KNaNb2Se6 (Cmm2)

This crystal was derived from KNaNb2O6 (Cm) by replacing O by Se.

We optimised the atoms and lattice with plane-wave PBEsol in VASP, keeping the symmetry. For comparison we relaxed it with the machine-learned potential MACE-MPA-0, r2SCAN (GPAW) and GAM (VASP).

Computing times, on virtual CPUs of a shared Intel Xeon server
Method | k-points | One run
PBEsol (VASP) | 4×4×6 | not given
GAM (VASP) | 4×4×6 | not given
r2SCAN (GPAW) | 4×4×6 | 15 min on 8 CPUs
MACE-MPA-0 | n/a | under 1 s on 1 CPU
One run is the wall time to compute the 10-atom cell from scratch, at fixed geometry with those k-points, plus any analysis of its bands, orbitals and charges, which differs between methods.

An atom moved by 0.9 Å as the cell relaxed, so its bonds may not be those that it was built with. The cell's proportions changed by 35% as it relaxed. GAM is a nonseparable gradient functional of the Minnesota family, made for molecules, including those with transition metals.

Property | PBEsol | MACE-MPA-0 | r2SCAN | GAM
Formation energy (eV/atom) | −0.807 | −0.791 | −1.002 | −0.537
Volume per atom (Å³) | 25.44 | 27.07 | 26.69 | 29.16
Bulk modulus (GPa) | 31 | 24 | n/a | n/a
Shear modulus (GPa) | 12 | 10 | n/a | n/a
Debye temperature from elasticity (K) | 184 | 169 | n/a | n/a
Highest TO phonon at Γ (cm⁻¹) | 317 | 285 | n/a | 314

It has no band gap in PBEsol.

At 0 K, PBEsol finds no imaginary vibration at the zone centre, though GAM finds almost no stiffness against one strain.

The crystal is orthorhombic (Cmm2). Its primitive cell in POSCAR format:
KNaNb2Se6
1.0
4.563 -4.6023 0.0144
4.563 4.6023 0.0144
-0.0192 0 6.0571
Se Na K Nb
6 1 1 2
Direct
0.1613 0.1613 0.4855
0.8452 0.8452 0.4855
0.6614 0.3451 0.4691
0.3451 0.6614 0.4691
0.0032 0.5032 0.9748
0.5032 0.0032 0.9748
0.5032 0.5032 0.9546
0.0032 0.0032 0.9898
0.0032 0.5032 0.586
0.5032 0.0032 0.586

K has 8 Se at 3.24 to 3.38 Å; Na has 8 Se at 3.24 to 3.44 Å; Nb has 5 Se at 2.35 to 2.53 Å.